Relaxed structures: Sc3Te2Se2

Films of Sc3Te2Se2 with (110) faces were cut to different thicknesses. Each has the bulk's composition, and bare surfaces. Indices refer to the conventional cell of the ordered crystal (C2/m). The in-plane lattice was held at the bulk's, and all atoms relaxed.

The (110) surface of Sc3Te2Se2 (C2/m), 3.7 Å film, relaxed in r2SCAN:
7
Lattice="7.0221 0.0012 0 -1.0196 6.7533 0 0 0 15.7661" pbc="T T F"
Se -0.505 5.746 6.431
Te 2.499 2.621 6.913
Sc 4.768 4.254 7.687
Sc 0.001 1.141 7.883
Sc 1.236 4.782 8.079
Te 3.505 6.414 8.853
Se 6.509 3.289 9.336

The (110) surface of Sc3Te2Se2 (C2/m), 3.7 Å film, relaxed in PBEsol:
7
Lattice="6.8924 -0.0021 0 -1.0039 6.6454 0 0 0 15.7661" pbc="T T F"
Se -0.45 5.653 6.421
Te 2.455 2.511 6.961
Sc 4.67 4.212 7.66
Sc 0 1.122 7.883
Sc 1.219 4.676 8.106
Te 3.434 6.377 8.805
Se 6.34 3.234 9.345

The (110) surface of Sc3Te2Se2 (C2/m), 7.4 Å film, relaxed in r2SCAN:
14
Lattice="7.0221 0.0012 0 -1.0196 6.7533 0 0 0 19.4603" pbc="T T F"
Se -0.315 5.79 6.489
Te 2.29 2.828 6.885
Sc 4.633 4.429 7.273
Sc 0.166 1.099 7.993
Te 3.518 6.621 8.481
Sc 1.122 4.853 8.576
Se 5.958 3.294 9.209
Se 1.066 0.129 10.251
Sc 4.883 5.323 10.885
Te 2.487 3.555 10.98
Sc -0.164 2.323 11.467
Sc 1.373 5.747 12.187
Te 4.735 0.595 12.575
Se 6.32 4.387 12.972

The (110) surface of Sc3Te2Se2 (C2/m), 7.4 Å film, relaxed in PBEsol:
14
Lattice="6.8924 -0.0021 0 -1.0039 6.6454 0 0 0 19.4603" pbc="T T F"
Se -0.27 5.697 6.511
Te 2.264 2.745 6.949
Sc 4.543 4.389 7.288
Sc 0.147 1.074 8.02
Te 3.417 6.559 8.489
Sc 1.098 4.755 8.622
Se 5.804 3.227 9.219
Se 1.09 0.137 10.242
Sc 4.791 5.255 10.839
Te 2.472 3.451 10.971
Sc -0.146 2.293 11.44
Sc 1.346 5.621 12.172
Te 4.629 0.62 12.512
Se 6.159 4.313 12.95

The (110) surface of Sc3Te2Se2 (C2/m), 11.1 Å film, relaxed in r2SCAN+rVV10:
21
Lattice="6.9729 0.0058 0 -1.008 6.7197 0 0 0 23.1546" pbc="T T F"
Se -0.307 5.768 6.476
Te 2.253 2.82 6.888
Sc 4.619 4.389 7.273
Sc 0.152 1.104 7.994
Te 3.447 6.634 8.339
Sc 1.111 4.848 8.596
Se 5.927 3.28 9.243
Se 1.073 0.134 10.218
Sc 4.768 5.359 10.694
Te 2.398 3.732 10.99
Sc 0.003 2.27 11.577
Te 4.581 0.814 12.164
Sc 1.203 5.907 12.46
Se 5.906 4.412 12.936
Se 1.053 1.266 13.912
Sc 4.861 6.417 14.559
Te 2.524 4.631 14.815
Sc -0.146 3.436 15.161
Sc 2.361 0.157 15.882
Te 4.726 1.726 16.266
Se -0.694 5.491 16.679
